Relaxed structures: HfZrO4

One point defect at a time was put into HfZrO4: O vacancy (site 1 of 4); Li interstitial. The perfect cell has 24 atoms. Its lattice was held, and the atoms relaxed.

A neutral Li interstitial in HfZrO4 (Pc), 24-atom cell, relaxed in PBE (VASP):
25
Lattice="4.2731 0 5.2718 -5.1664 5.2168 0.0046 -5.1664 -5.2168 0.0046" pbc="T T T"
O -2.238 0.097 0.038
O -7.501 0.04 0.106
O -5.68 3.041 0.848
O -5.631 -2.081 0.9
Hf -3.783 -1.013 0.973
Hf -3.925 4.127 1.084
Zr -1.675 1.552 1.53
Zr -6.842 1.497 1.573
O 0.065 0.429 1.8
O -5.109 0.357 1.874
O -3.344 -2.505 2.549
O -3.328 2.641 2.542
O -7.96 -0.056 2.729
O -2.741 -0.02 2.73
Li -5.208 -1.543 2.882
O -0.943 -3.064 3.487
O -0.912 2.179 3.458
Hf -4.342 1.09 3.741
Hf 0.842 1.087 3.69
Zr -2.112 -1.504 4.198
Zr -2.242 3.66 4.235
O -5.523 -0.503 4.414
O -0.343 -0.404 4.44
O 1.35 -2.676 5.218
O 1.437 2.585 5.163
